Relaxed structures: InGa7P8

One point defect at a time was put into InGa7P8: P vacancy (site 3 of 4); Ga vacancy (site 3 of 4); In-on-Ga antisite (site 4 of 4). The perfect cell has 32 atoms. Its lattice was held, and the atoms relaxed.

InGa7P8 (Amm2), relaxed in r2SCAN:
{"group": "Amm2", "cell": {"a": 7.796, "b": 7.79, "c": 11.008}, "sites": [["Ga", "2a", 0, 0, 0.4991], ["Ga", "2b", 0.5, 0, 0.0005], ["Ga", "2b", 0.5, 0, 0.5003], ["Ga", "8f", 0.2542, 0.2498, 0.7501], ["In", "2a", 0, 0, 0.0002], ["P", "4c", 0.25, 0, 0.6248], ["P", "4c", 0.2636, 0, 0.1305], ["P", "4d", 0, 0.2384, 0.3673], ["P", "4e", 0.5, 0.2481, 0.8773]]}

A neutral P vacancy (site 3 of 4) in InGa7P8 (Amm2), 32-atom cell, relaxed in r2SCAN:
31
Lattice="0 -7.7905 0 7.7963 0 0 0 0 11.0078" pbc="T T T"
Ga 3.898 -3.923 0.009
Ga 3.898 -0.033 0.037
In 0 -0.051 0.051
P 1.951 -3.946 1.379
P 5.846 -3.946 1.379
P 2.077 -0.12 1.507
P 5.719 -0.12 1.507
Ga 1.965 -5.909 2.726
Ga 5.831 -5.909 2.726
Ga 2.062 -2.092 2.911
Ga 5.734 -2.092 2.911
P 0 -5.922 4.042
P 3.898 -5.738 4.093
P 0 -1.904 4.072
Ga 3.898 -3.533 5.13
Ga 0 -0.003 5.443
In 0 -3.907 5.571
Ga 3.898 -7.403 5.71
P 2.154 -3.853 6.835
P 5.642 -3.853 6.835
P 1.925 -7.782 6.881
P 5.872 -7.782 6.881
Ga 1.999 -5.782 8.233
Ga 5.797 -5.782 8.233
Ga 1.999 -1.978 8.241
Ga 5.798 -1.978 8.241
P 0 -5.769 9.535
P 0 -2.05 9.526
P 3.898 -5.881 9.662
P 3.898 -1.952 9.662
Ga 0 -3.903 10.996

A neutral P vacancy (site 3 of 4) in InGa7P8 (Amm2), 32-atom cell, relaxed in PBEsol:
31
Lattice="0 -7.7694 0 7.776 0 0 0 0 10.975" pbc="T T T"
Ga 3.888 -3.913 0.008
Ga 3.888 -0.032 0.038
In 0 -0.055 0.055
P 1.947 -3.936 1.379
P 5.829 -3.936 1.379
P 2.072 -0.13 1.51
P 5.704 -0.13 1.51
Ga 1.959 -5.895 2.719
Ga 5.817 -5.895 2.719
Ga 2.077 -2.094 2.92
Ga 5.699 -2.094 2.92
P 0 -5.899 4.035
P 3.888 -5.709 4.081
P 0 -1.903 4.058
Ga 3.888 -3.49 5.081
Ga 0 -0.004 5.426
In 0 -3.893 5.567
Ga 3.888 -7.39 5.684
P 2.165 -3.84 6.801
P 5.611 -3.84 6.801
P 1.916 -7.764 6.861
P 5.86 -7.764 6.861
Ga 1.997 -5.765 8.203
Ga 5.779 -5.765 8.203
Ga 1.995 -1.975 8.214
Ga 5.781 -1.975 8.214
P 0 -5.754 9.507
P 0 -2.045 9.496
P 3.888 -5.867 9.633
P 3.888 -1.946 9.635
Ga 0 -3.889 10.968

A neutral Ga vacancy (site 3 of 4) in InGa7P8 (Amm2), 32-atom cell, relaxed in r2SCAN:
{"group": "Pmm2", "cell": {"a": 7.79, "b": 7.796, "c": 11.008}, "sites": [["Ga", "1a", 0, 0, 0.4952], ["Ga", "1b", 0, 0.5, 0.0007], ["Ga", "1c", 0.5, 0, 0.9981], ["Ga", "1d", 0.5, 0.5, 0.5067], ["Ga", "1d", 0.5, 0.5, 0.9982], ["Ga", "4i", 0.2448, 0.2533, 0.7479], ["Ga", "4i", 0.252, 0.2575, 0.252], ["In", "1a", 0, 0, 0.0029], ["In", "1c", 0.5, 0, 0.5002], ["P", "2e", 0.24, 0, 0.3656], ["P", "2e", 0.2598, 0, 0.8684], ["P", "2f", 0.2468, 0.5, 0.876], ["P", "2f", 0.2595, 0.5, 0.3789], ["P", "2g", 0, 0.2464, 0.6217], ["P", "2g", 0, 0.2651, 0.1324], ["P", "2h", 0.5, 0.2502, 0.1228], ["P", "2h", 0.5, 0.2614, 0.6332]]}

A neutral Ga vacancy (site 3 of 4) in InGa7P8 (Amm2), 32-atom cell, relaxed in PBEsol:
{"group": "Pmm2", "cell": {"a": 7.769, "b": 7.776, "c": 10.975}, "sites": [["Ga", "1a", 0, 0, 0.4983], ["Ga", "1b", 0, 0.5, 0.0002], ["Ga", "1c", 0.5, 0, 0.9989], ["Ga", "1d", 0.5, 0.5, 0.5032], ["Ga", "1d", 0.5, 0.5, 0.9987], ["Ga", "4i", 0.2436, 0.2542, 0.7465], ["Ga", "4i", 0.2511, 0.2593, 0.2537], ["In", "1a", 0, 0, 0.0023], ["In", "1c", 0.5, 0, 0.5003], ["P", "2e", 0.2389, 0, 0.3659], ["P", "2e", 0.2597, 0, 0.8668], ["P", "2f", 0.2473, 0.5, 0.8757], ["P", "2f", 0.2493, 0.5, 0.3839], ["P", "2g", 0, 0.2544, 0.6173], ["P", "2g", 0, 0.2646, 0.1322], ["P", "2h", 0.5, 0.2509, 0.1244], ["P", "2h", 0.5, 0.2623, 0.6322]]}

A neutral In-on-Ga antisite (site 4 of 4) in InGa7P8 (Amm2), 32-atom cell, relaxed in r2SCAN:
32
Lattice="0 -7.7905 0 7.7963 0 0 0 0 11.0078" pbc="T T T"
Ga 3.898 -3.895 0
P 1.949 -3.895 1.375
P 5.848 -3.895 1.375
P 1.961 0 1.528
P 5.835 0 1.528
Ga 1.965 -5.824 2.781
Ga 5.831 -5.824 2.781
Ga 1.965 -1.967 2.781
Ga 5.831 -1.967 2.781
P 0 -5.921 4.072
P 0 -1.869 4.072
P 3.898 -5.827 4.154
P 3.898 -1.963 4.154
In 0 -3.895 5.507
Ga 3.898 -3.895 5.504
Ga 0 0 5.501
Ga 3.898 0 5.506
P 2.045 -3.895 6.913
P 5.752 -3.895 6.913
P 1.949 0 6.877
P 5.847 0 6.877
Ga 1.966 -5.827 8.229
Ga 5.831 -5.827 8.229
Ga 1.966 -1.963 8.229
Ga 5.831 -1.963 8.229
P 0 -5.751 9.544
P 0 -2.04 9.544
P 3.898 -5.761 9.572
P 3.898 -2.03 9.572
Ga 0 -3.895 10.999
In 0 0 11.003
In 3.898 0 11.004

A neutral In-on-Ga antisite (site 4 of 4) in InGa7P8 (Amm2), 32-atom cell, relaxed in PBEsol:
32
Lattice="0 -7.7694 0 7.776 0 0 0 0 10.975" pbc="T T T"
Ga 3.888 -3.885 0.001
P 1.943 -3.885 1.37
P 5.833 -3.885 1.37
P 1.956 0 1.522
P 5.82 0 1.522
Ga 1.961 -5.806 2.772
Ga 5.815 -5.806 2.772
Ga 1.961 -1.964 2.772
Ga 5.815 -1.964 2.772
P 0 -5.905 4.06
P 3.888 -5.812 4.141
P 3.888 -1.957 4.141
P 0 -1.865 4.06
In 0 -3.885 5.491
Ga 3.888 -3.885 5.486
Ga 0 0 5.486
Ga 3.888 0 5.489
P 2.039 -3.885 6.893
P 5.737 -3.885 6.893
P 1.944 0 6.856
P 5.832 0 6.856
Ga 1.96 -5.814 8.205
Ga 5.816 -5.814 8.205
Ga 1.96 -1.956 8.205
Ga 5.816 -1.956 8.205
P 0 -5.736 9.516
P 3.888 -5.746 9.543
P 0 -2.034 9.516
P 3.888 -2.024 9.543
Ga 0 -3.885 10.969
In 0 0 10.97
In 3.888 0 10.97
